Relaxed structures: WMo2Si6

A uniaxial stress strained WMo2Si6 along [100]. Positive strain is tensile. Indices refer to the conventional cell of the ordered crystal (C222). On the hexagonal axes of the simpler crystal in which Mo and W aren't told apart, [100] is of the type <11-20>. The atoms and the rest of the lattice relaxed, so that the only stress is the imposed one.

WMo2Si6 (C222), -2% uniaxial strain along [100], relaxed in PBEsol (our DFT code):
{"group": "C222", "cell": {"a": 4.486, "b": 7.941, "c": 6.614}, "sites": [["Mo", "4k", 0.25, 0.25, 0.8336], ["Si", "4h", 0, 0.1646, 0.5], ["Si", "8l", 0.2457, 0.0823, 0.1659], ["W", "2c", 0, 0.5, 0.5]]}

WMo2Si6 (C222), -1% uniaxial strain along [100], relaxed in PBEsol (our DFT code):
{"group": "C222", "cell": {"a": 4.532, "b": 7.931, "c": 6.596}, "sites": [["Mo", "4k", 0.25, 0.25, 0.8336], ["Si", "4h", 0, 0.1646, 0.5], ["Si", "8l", 0.2455, 0.0822, 0.166], ["W", "2c", 0, 0.5, 0.5]]}

WMo2Si6 (C222), +1% uniaxial strain along [100], relaxed in PBEsol (our DFT code):
{"group": "C222", "cell": {"a": 4.623, "b": 7.915, "c": 6.559}, "sites": [["Mo", "4k", 0.25, 0.25, 0.8336], ["Si", "4h", 0, 0.1648, 0.5], ["Si", "8l", 0.2451, 0.082, 0.1661], ["W", "2c", 0, 0.5, 0.5]]}

WMo2Si6 (C222), +2% uniaxial strain along [100], relaxed in PBEsol (our DFT code):
{"group": "C222", "cell": {"a": 4.669, "b": 7.909, "c": 6.54}, "sites": [["Mo", "4k", 0.25, 0.25, 0.8336], ["Si", "4h", 0, 0.165, 0.5], ["Si", "8l", 0.2448, 0.0819, 0.1661], ["W", "2c", 0, 0.5, 0.5]]}

WMo2Si6 (C222), +2% uniaxial strain along [100], relaxed in r2SCAN (our DFT code):
{"group": "C222", "cell": {"a": 4.676, "b": 7.924, "c": 6.549}, "sites": [["Mo", "4k", 0.25, 0.25, 0.8336], ["Si", "4h", 0, 0.1648, 0.5], ["Si", "8l", 0.2443, 0.0817, 0.1663], ["W", "2c", 0, 0.5, 0.5]]}

WMo2Si6 (C222), +2% uniaxial strain along [100], relaxed in PBE (SIESTA):
{"group": "C222", "cell": {"a": 4.72, "b": 7.996, "c": 6.601}, "sites": [["Mo", "4k", 0.25, 0.25, 0.8336], ["Si", "4h", 0, 0.1648, 0.5], ["Si", "8l", 0.2443, 0.0818, 0.1662], ["W", "2c", 0, 0.5, 0.5]]}

WMo2Si6 (C222), +2% uniaxial strain along [100], other dimensions held, relaxed in PBEsol (our DFT code):
{"group": "C222", "cell": {"a": 4.669, "b": 7.922, "c": 6.577}, "sites": [["Mo", "4k", 0.25, 0.25, 0.8336], ["Si", "4h", 0, 0.165, 0.5], ["Si", "8l", 0.245, 0.082, 0.1661], ["W", "2c", 0, 0.5, 0.5]]}
